Relaxed structures: Cs2Pt3S4

In Cs2Pt3S4, one S atom in 16 was replaced by Cl, Sb or Te. All runs used one cell of 36 atoms, in which the atoms and the lattice relaxed.

Cs2Pt3S4 (Fmmm), relaxed in r2SCAN:
{"group": "Fmmm", "cell": {"a": 6.459, "b": 10.98, "c": 13.927}, "sites": [["Cs", "8i", 0, 0, 0.3455], ["Pt", "4a", 0, 0, 0], ["Pt", "8e", 0.25, 0.25, 0], ["S", "16m", 0, 0.168, 0.1056]]}

Cl substituting for S in Cs2Pt3S4 (Fmmm), 1 in 16, spin-polarized, relaxed in r2SCAN:
36
Lattice="-6.4362 -5.3463 -6.9686 6.4362 -5.6303 7.1934 -6.4362 5.3463 6.9686" pbc="T T T"
S -6.483 -1.86 -1.489
S -3.218 -3.746 -1.35
S -3.218 -7.219 -1.272
Pt -4.79 -2.684 -0.111
Pt -1.646 -2.684 -0.111
Pt -8.03 -2.741 0.041
Pt -1.614 -8.21 0.153
Pt -3.218 -5.484 0.218
S -6.386 -1.786 1.461
S -0.05 -1.786 1.461
S -0.018 -9.122 1.626
S -3.218 -7.376 1.664
Cs -3.218 -0.069 2.131
Cs -9.654 0.038 2.135
Cl -3.218 -3.978 2.207
Cs -6.429 -5.405 2.292
Cs -0.008 -5.405 2.292
Cs -6.412 -0.184 4.878
Cs -0.025 -0.184 4.878
Cs 3.218 -5.631 4.994
Cs -3.218 -5.711 5.107
S -6.389 3.487 5.48
S -6.438 -3.771 5.65
S 0.001 -3.771 5.65
S -3.218 1.662 5.586
S -3.218 -1.987 5.655
Pt -4.842 2.605 7.01
Pt 0.013 -5.618 7.121
Pt -4.832 -2.875 7.129
Pt -1.604 -2.875 7.129
Pt 1.614 -2.863 7.122
Pt -3.218 -0.134 7.1
S -3.218 1.753 8.526
S 0.018 -3.775 8.595
S -3.218 -1.965 8.597
Pt -0.013 -0.272 14.09

Cl substituting for S in Cs2Pt3S4 (Fmmm), 1 in 16, spin-polarized, relaxed in PBEsol:
36
Lattice="-6.3778 -5.2594 -6.8395 6.3778 -5.6044 7.1106 -6.3778 5.2594 6.8395" pbc="T T T"
S -6.421 -1.853 -1.474
S -3.189 -3.727 -1.386
S -3.189 -7.131 -1.234
Pt -4.727 -2.677 -0.122
Pt -1.651 -2.677 -0.122
Pt -7.947 -2.715 0.06
Pt -1.603 -8.109 0.191
Pt -3.189 -5.392 0.238
S -6.287 -1.784 1.453
S -0.091 -1.784 1.453
S -0.03 -9.024 1.665
S -3.189 -7.26 1.69
Cs -3.189 -0.071 2.072
Cs -9.567 0.04 2.084
Cl -3.189 -3.917 2.231
Cs -6.359 -5.324 2.267
Cs -0.019 -5.324 2.267
Cs -6.338 -0.237 4.823
Cs -0.04 -0.237 4.823
Cs 3.189 -5.602 4.949
Cs -3.189 -5.697 5.062
S -6.335 3.407 5.365
S -3.189 1.613 5.491
S -6.385 -3.77 5.575
S 0.007 -3.77 5.575
S -3.189 -2.01 5.576
Pt -4.809 2.545 6.899
Pt 0.029 -5.599 7.041
Pt -4.791 -2.883 7.047
Pt -1.586 -2.883 7.047
Pt 1.603 -2.849 7.031
Pt -3.189 -0.164 7.007
S -3.189 1.719 8.412
S 0.03 -3.765 8.504
S -3.189 -1.975 8.501
Pt -0.029 -0.34 13.88

Sb substituting for S in Cs2Pt3S4 (Fmmm), 1 in 16, spin-polarized, relaxed in r2SCAN:
36
Lattice="-6.4835 -5.3966 -6.9891 6.4835 -5.5872 7.1415 -6.4835 5.3966 6.9891" pbc="T T T"
S -6.585 -1.836 -1.532
S -3.242 -7.353 -1.42
S -3.242 -3.563 -1.334
Pt -8.122 -2.769 0.008
Pt -1.628 -8.211 0.074
Pt -3.242 -5.415 0.055
Pt -4.954 -2.763 0.074
Pt -1.53 -2.763 0.074
S -3.242 -7.271 1.522
S -6.564 -1.814 1.48
S 0.08 -1.814 1.48
S -0.031 -9.13 1.566
Sb -3.242 -3.514 1.874
Cs -9.725 0.027 2.199
Cs -3.242 0.266 2.175
Cs 0.081 -5.544 2.276
Cs -6.482 -0.133 4.898
Cs -0.001 -0.133 4.898
Cs 3.242 -5.634 5.003
Cs -3.242 -5.704 5.051
S -6.382 3.561 5.457
S -6.498 -3.763 5.622
S 0.014 -3.763 5.622
S -3.242 -1.996 5.618
S -3.242 1.662 5.553
Pt -4.845 2.627 6.997
Pt 0.008 -5.599 7.112
Pt -4.87 -2.873 7.086
Pt -1.614 -2.873 7.086
Pt 1.628 -2.814 7.063
Pt -3.242 -0.142 7.06
S -3.242 1.737 8.494
S 0.031 -3.733 8.556
S -3.242 -1.975 8.551
Cs -0.081 -0.147 9.265
Pt -0.008 -0.203 14.101

Sb substituting for S in Cs2Pt3S4 (Fmmm), 1 in 16, spin-polarized, relaxed in PBEsol:
36
Lattice="-6.4584 -5.3272 -6.8369 6.4584 -5.5152 6.9859 -6.4584 5.3272 6.8369" pbc="T T T"
S -6.582 -1.835 -1.518
S -3.229 -7.218 -1.423
S -3.229 -3.438 -1.329
Pt -3.229 -5.297 0.034
Pt -8.102 -2.751 0.024
Pt -6.421 -0.026 -0.028
Pt -0.038 -0.026 -0.028
Pt -1.629 -8.084 0.06
Pt -4.928 -2.67 0.077
Pt -1.53 -2.67 0.077
S -0.058 -9.008 1.548
S -3.229 -7.139 1.493
S -6.56 -1.803 1.49
S 0.101 -1.803 1.49
Sb -3.229 -3.438 1.886
Cs -3.229 0.278 2.107
Cs 0.06 -5.47 2.207
Cs -9.688 -0.001 2.153
Cs -6.454 -0.118 4.812
Cs -0.005 -0.118 4.812
Cs -3.229 -5.666 4.944
Cs 3.229 -5.53 4.873
S -6.334 3.492 5.319
S -3.229 1.617 5.42
S -6.495 -3.721 5.472
S 0.036 -3.721 5.472
S -3.229 -2.02 5.47
Pt -4.859 -2.87 6.926
Pt -1.6 -2.87 6.926
Pt 1.629 -2.756 6.897
Pt -3.229 -0.179 6.912
Pt -4.815 2.576 6.861
S -3.229 1.681 8.346
S 0.058 -3.681 8.385
S -3.229 -2.005 8.383
Cs -0.06 -0.143 9.044

Te substituting for S in Cs2Pt3S4 (Fmmm), 1 in 16, relaxed in r2SCAN:
36
Lattice="-6.486 -5.4182 -6.9233 6.486 -5.6506 7.1068 -6.486 5.4182 6.9233" pbc="T T T"
S -6.516 -1.873 -1.475
S -3.243 -7.418 -1.38
S -3.243 -3.685 -1.269
Pt -8.127 -2.772 0.019
Pt -1.618 -8.312 0.096
Pt -3.243 -5.58 0.136
Pt -4.928 -2.721 0.086
Pt -1.558 -2.721 0.086
S -6.574 -1.777 1.476
S 0.088 -1.777 1.476
S 0.006 -9.191 1.575
S -3.243 -7.439 1.568
Te -3.243 -3.616 1.874
Cs -3.243 0.188 2.143
Cs 0.09 -5.571 2.246
Cs -9.729 0.056 2.159
Cs -6.51 -0.141 4.896
Cs 0.024 -0.141 4.896
Cs -3.243 -5.781 5.041
Cs 3.243 -5.724 4.995
S -6.456 3.545 5.449
S -3.243 -1.99 5.549
S -3.243 1.677 5.492
S -6.479 -3.804 5.561
S -0.007 -3.804 5.561
Pt -4.845 2.646 6.942
Pt -4.861 -2.886 7.02
Pt -1.625 -2.886 7.02
Pt 1.618 -2.893 7.019
Pt -3.243 -0.132 6.997
Pt -6.459 -5.637 7.06
Pt -0.027 -5.637 7.06
S -3.243 1.75 8.43
S -0.006 -3.773 8.498
S -3.243 -1.97 8.483
Cs -0.09 -0.153 9.169

Te substituting for S in Cs2Pt3S4 (Fmmm), 1 in 16, relaxed in PBEsol:
36
Lattice="-6.4361 -5.3568 -6.7708 6.4361 -5.6214 6.9775 -6.4361 5.3568 6.7708" pbc="T T T"
S -6.466 -1.865 -1.459
S -3.218 -7.352 -1.354
S -3.218 -3.652 -1.25
Pt -8.065 -2.751 0.026
Pt -1.606 -8.239 0.112
Pt -3.218 -5.528 0.146
Pt -4.891 -2.698 0.089
Pt -1.545 -2.698 0.089
S -6.525 -1.76 1.474
S 0.089 -1.76 1.474
S 0.003 -9.11 1.585
S -3.218 -7.372 1.576
Te -3.218 -3.574 1.887
Cs -9.654 0.063 2.137
Cs -3.218 0.195 2.096
Cs 0.086 -5.519 2.215
Cs -6.455 -0.162 4.791
Cs 0.018 -0.162 4.791
Cs -3.218 -5.768 4.941
Cs 3.218 -5.704 4.903
S -6.407 3.492 5.312
S -6.432 -3.792 5.436
S -0.004 -3.792 5.436
S -3.218 -2 5.417
S -3.218 1.642 5.359
Pt -4.807 2.605 6.797
Pt -6.411 -5.608 6.929
Pt -0.025 -5.608 6.929
Pt -4.824 -2.883 6.883
Pt -1.612 -2.883 6.883
Pt 1.606 -2.882 6.883
Pt -3.218 -0.152 6.856
S -3.218 -1.974 8.335
S -3.218 1.718 8.279
S -0.003 -3.753 8.356
Cs -0.086 -0.162 8.986
